V4WC4 (I4/m)

V4WC4 was built from Ta4MoC4 (I4/m) by replacing Ta by V, then replacing Mo by W.

Method
r2SCAN: meta-GGA DFT (our DFT code), gave the structure
HSE06: hybrid DFT (our DFT code), relaxed for itself
PBEsol: plane-wave DFT (our DFT code), relaxed for itself

Computing times, on virtual CPUs of a shared AMD EPYC server
Method | k-points | One run
r2SCAN (our DFT code) | 9×9×9 | 50 s on 1 CPU
r2SCAN (GPAW) | 9×9×9 | not given
PBEsol (our DFT code) | 9×9×9 | 36 s on 1 CPU
revTPSS (VASP) | 9×9×9 | not given
HSE06 (our DFT code) | 9×9×9 | 40 s on 8 CPUs
HSEsol+SOC (our DFT code) | 9×9×9 | 2.2 min on 16 CPUs
RPA@r2SCAN (VASP) | n/a | not given
PBEsol+DMFT (w2dynamics) | 10×10×10 | not given
One run is the wall time to compute the 9-atom cell from scratch, at fixed geometry with those k-points, plus any analysis of its bands, orbitals and charges, which differs between methods. The RPA's time for a cell covers about twenty starts of its program, on the primitive cell and several k-meshes, which count as one run. DMFT's k-points and times are for primitive cells, which can have fewer atoms, and one run covers its bands and all the iterations of its loop.

The formation energy's elemental references include diamond-cubic C. HSE06 tends to make a metal's bands too wide and its moments too large, so a GGA is often nearer to measurement. The density of states is a broadened average over interpolated bands, and can be 20% or more from the value at the Fermi level itself.

Properties
Property | r2SCAN | HSE06 | PBEsol
Formation energy (eV/atom) | −0.542 | −0.544 | −0.509
Volume per atom (Å³) | 9.98 | 9.76 | 9.79
Bulk modulus (GPa) | n/a | n/a | 287
Density of states at E_F (states/eV per atom) | 0.48 | 0.35 | 0.47
Shear modulus (GPa) | n/a | n/a | 190
Debye temperature from elasticity (K) | n/a | n/a | 741

It has no band gap in r2SCAN, and the states at the Fermi level are mainly V d. It has none in HSE06 or HSEsol+SOC either. The tight-binding model GFN1-xTB disagrees on the shear modulus, giving 122 GPa. The machine-learned potential PET-OMAD-S disagrees on the shear modulus, giving 130 GPa. Dynamical mean-field theory (PBEsol+DMFT in w2dynamics; U = 4.9 eV and J = 0.64 eV on V d) describes the paramagnet at 600 K. Such results depend on U and J. The paramagnet is a Fermi liquid. It has a mass enhancement of 1.1 and no large unscreened d moment.

Stability
At 0 K, r2SCAN finds no imaginary vibration at the zone centre. The RPA's numerical error is about 5 meV per atom in a crystal with a clear gap and 15 in one without, or at times three times that, so it doesn't resolve smaller differences. In RPA@r2SCAN (VASP), at the r2SCAN geometry, this crystal's formation energy from the elements is −0.442 eV/atom.

Structure
The crystal is tetragonal (I4/m). Its primitive cell in POSCAR format:
V4WC4
1.0
-3.2887 3.2887 2.0757
3.2887 -3.2887 2.0757
3.2887 3.2887 -2.0757
C W V
4 1 4
Direct
0.101 0.6968 0.7978
0.899 0.3032 0.2022
0.3032 0.101 0.4043
0.6968 0.899 0.5957
0 0 0
0.187 0.3906 0.5776
0.813 0.6094 0.4224
0.6094 0.187 0.7964
0.3906 0.813 0.2036